Relaxed structures: Tl2PdHgCl6

Films of Tl2PdHgCl6 were cut with (010) or (100) faces. Each has the bulk's composition, and bare surfaces. Indices refer to the conventional cell of the ordered crystal (C2/m). The in-plane lattice was held at the bulk's, and all atoms relaxed.

The (010) surface of Tl2PdHgCl6 (C2/m), 10.2 Å film, relaxed in HSE06 (VASP):
30
Lattice="11.2816 -0.2172 0 -2.3606 7.9872 0 0 0 23.0545" pbc="T T F"
Cl 9.938 2.161 6.424
Cl -1.017 5.609 6.424
Tl 8.329 0.281 8.014
Pd -1.18 3.994 8.029
Tl 0.592 7.489 8.014
Cl 2.352 3.006 8.212
Cl 6.569 4.764 8.212
Hg 4.46 3.885 8.362
Cl 9.994 2.135 9.689
Cl -1.073 5.635 9.689
Cl 5.908 1.5 9.884
Cl 3.013 6.27 9.884
Pd 5.641 -0.109 11.527
Hg 0 0 11.527
Cl 2.151 0.818 11.527
Tl 7.826 3.613 11.527
Tl 1.095 4.157 11.527
Cl 6.77 6.952 11.527
Cl 5.908 1.5 13.17
Cl 3.013 6.27 13.17
Cl 9.994 2.135 13.365
Cl -1.073 5.635 13.365
Hg 4.46 3.885 14.693
Cl 2.352 3.006 14.842
Cl 6.569 4.764 14.842
Tl 8.329 0.281 15.041
Pd -1.18 3.994 15.026
Tl 0.592 7.489 15.041
Cl 9.938 2.161 16.63
Cl -1.017 5.609 16.63

The (010) surface of Tl2PdHgCl6 (C2/m), 10.2 Å film, relaxed in PBEsol (VASP):
30
Lattice="10.6494 0.0017 0 -2.08 7.6297 0 0 0 23.0545" pbc="T T F"
Cl 9.474 2.195 6.536
Cl -0.905 5.436 6.536
Tl 7.916 0.294 8.147
Pd -1.04 3.815 8.121
Tl 0.654 7.338 8.147
Cl 2.111 3.066 8.246
Cl 6.458 4.565 8.246
Hg 4.285 3.816 8.415
Cl 9.52 2.193 9.766
Cl -0.951 5.438 9.766
Cl 5.598 1.591 9.896
Cl 2.971 6.04 9.896
Hg 0 0 11.527
Pd 5.325 0.001 11.527
Cl 2.217 0.719 11.527
Tl 7.41 3.724 11.527
Tl 1.159 3.908 11.527
Cl 6.353 6.912 11.527
Cl 5.598 1.591 13.158
Cl 2.971 6.04 13.158
Cl 9.52 2.193 13.288
Cl -0.951 5.438 13.288
Hg 4.285 3.816 14.64
Cl 2.111 3.066 14.808
Cl 6.458 4.565 14.808
Tl 7.916 0.294 14.907
Pd -1.04 3.815 14.933
Tl 0.654 7.338 14.907
Cl 9.474 2.195 16.519
Cl -0.905 5.436 16.519

The (010) surface of Tl2PdHgCl6 (C2/m), 10.2 Å film, relaxed in r2SCAN (VASP):
30
Lattice="10.7467 0.0794 0 -2.0434 7.7454 0 0 0 23.0545" pbc="T T F"
Cl 9.611 2.312 6.462
Cl -0.908 5.513 6.462
Tl 8.037 0.376 8.087
Pd -1.022 3.873 8.06
Tl 0.667 7.449 8.087
Cl 2.177 3.147 8.193
Cl 6.527 4.678 8.193
Hg 4.352 3.912 8.35
Cl 9.651 2.305 9.729
Cl -0.947 5.519 9.729
Cl 5.649 1.648 9.877
Cl 3.054 6.177 9.877
Hg 0 0 11.527
Pd 5.373 0.04 11.527
Cl 2.214 0.749 11.527
Tl 7.485 3.819 11.527
Tl 1.218 4.005 11.527
Cl 6.489 7.076 11.527
Cl 5.649 1.648 13.177
Cl 3.054 6.177 13.177
Cl 9.651 2.305 13.325
Cl -0.947 5.519 13.325
Hg 4.352 3.912 14.704
Cl 2.177 3.147 14.862
Cl 6.527 4.678 14.862
Tl 8.037 0.376 14.968
Pd -1.022 3.873 14.995
Tl 0.667 7.449 14.968
Cl 9.611 2.312 16.592
Cl -0.908 5.513 16.592

The (100) surface of Tl2PdHgCl6 (C2/m), 10.3 Å film, relaxed in HSE06 (VASP):
20
Lattice="8.3289 0 0 0 7.0191 0 0 0 22.7719" pbc="T T F"
Cl 2.379 3.51 6.299
Tl 7.309 3.51 6.872
Cl 5.342 1.639 8.242
Cl 5.342 5.381 8.242
Hg 2.742 3.51 8.562
Pd 6.875 0 8.75
Cl 0.086 1.643 9.258
Cl 0.086 5.376 9.258
Cl 2.978 3.51 10.855
Tl 6.36 3.51 10.97
Tl 1.709 0 11.802
Cl 5.09 0 11.917
Cl 7.982 1.867 13.514
Cl 7.982 5.152 13.514
Pd 1.194 3.51 14.021
Hg 5.327 0 14.21
Cl 2.727 1.871 14.53
Cl 2.727 5.148 14.53
Tl 0.759 0 15.899
Cl 5.69 0 16.473

The (100) surface of Tl2PdHgCl6 (C2/m), 10.3 Å film, relaxed in PBEsol (VASP):
20
Lattice="7.9081 0 0 0 6.8253 0 0 0 22.7719" pbc="T T F"
Cl 2.2 3.413 6.428
Tl 6.888 3.413 7.012
Cl 4.887 1.62 8.364
Cl 4.887 5.205 8.364
Hg 2.506 3.413 8.711
Pd 6.411 0 8.878
Cl 0.042 1.623 9.36
Cl 0.042 5.202 9.36
Cl 2.646 3.413 11.031
Tl 5.93 3.413 11.023
Tl 1.731 0 11.749
Cl 5.015 0 11.741
Cl 7.619 1.789 13.412
Cl 7.619 5.036 13.412
Pd 1.25 3.413 13.894
Hg 5.155 0 14.061
Cl 2.774 1.792 14.408
Cl 2.774 5.033 14.408
Tl 0.773 0 15.76
Cl 5.461 0 16.344

The (100) surface of Tl2PdHgCl6 (C2/m), 10.3 Å film, relaxed in r2SCAN (VASP):
20
Lattice="8.0101 0 0 0 6.9188 0 0 0 22.7719" pbc="T T F"
Cl 2.157 3.459 6.371
Tl 6.868 3.459 6.947
Cl 4.891 1.635 8.371
Cl 4.891 5.284 8.371
Hg 2.477 3.459 8.661
Pd 6.446 0 8.846
Cl 8.008 1.644 9.309
Cl 8.008 5.275 9.309
Cl 2.663 3.459 10.988
Tl 5.991 3.459 11.087
Tl 1.769 0 11.685
Cl 5.097 0 11.783
Cl 7.762 1.816 13.463
Cl 7.762 5.103 13.463
Pd 1.314 3.459 13.926
Hg 5.283 0 14.111
Cl 2.869 1.824 14.401
Cl 2.869 5.094 14.401
Tl 0.892 0 15.825
Cl 5.602 0 16.401
